Orthorhombic AuScSSe from first principles

This crystal was built from AuInSSe (Pmm2; itself made from FeSe by substitution) by replacing In by Sc.

How was it computed?
VASP relaxed the cell in PBE+D3(BJ), with PBE PAW potentials (S, Sc_sv, Se, Au), a 450 eV cutoff, Gaussian smearing of 0.1 eV.

Computing times, on virtual CPUs of a shared server
Method | k-points | One run
PBE+D3(BJ) (VASP) | 9×9×8 | 3.2 min on 1 CPU
One run is the wall time to compute the 4-atom cell from scratch, at fixed geometry with those k-points, plus any analysis of its bands, orbitals and charges, which differs between methods.

The cell's proportions changed by 32% as it relaxed. A machine-learned potential finds that this structure, once disturbed, distorts and gains at least 94 meV per atom. The formation energy's elemental references include the S8 molecule.

What does the calculation predict?
Property | PBE+D3(BJ)
Band gap (eV) | 0.56
Formation energy (eV/atom) | −1.025
Volume per atom (Å³) | 19.83

In PBE+D3(BJ) the gap is indirect; the valence edge is mainly Au d and S p.

Where are the atoms?
The crystal is orthorhombic, Pmm2 (No. 25), with a = 4.103 Å, b = 4.638 Å, c = 4.169 Å. Its sites are S 1c (1/2, 0, 0.299); Se 1b (0, 1/2, 0.655); Sc 1d (1/2, 1/2, 0.079); Au 1a (0, 0, 0.966).